Relaxed structures: ScNbO4

Superlattices of ScNbO4 and ScTaO4 were built with (001) interfaces. Each has n planes of Nb and then n of Ta, and n was varied. Indices refer to the conventional cell of the ordered crystal (Cmmm). On the tetragonal axes of the simpler crystal in which Sc and Nb aren't told apart, (001) is of the type {001}. Each stands free: its atoms and lattice relaxed, so the two kinds of layer share one in-plane lattice. The two pure crystals are given unstrained, in the same structure.

Sc2TaNbO8 (Cmmm), 2 + 2 superlattice, relaxed in PBE (VASP):
{"group": "Cmmm", "cell": {"a": 6.714, "b": 6.93, "c": 12.547}, "sites": [["Nb", "4l", 0, 0.5, 0.1246], ["O", "4i", 0, 0.314, 0], ["O", "4j", 0, 0.3139, 0.5], ["O", "8n", 0, 0.3139, 0.2502], ["O", "8o", 0.2059, 0, 0.3748], ["O", "8o", 0.2073, 0, 0.1247], ["Sc", "2a", 0, 0, 0], ["Sc", "2d", 0, 0, 0.5], ["Sc", "4k", 0, 0, 0.2503], ["Ta", "4l", 0, 0.5, 0.3747]]}
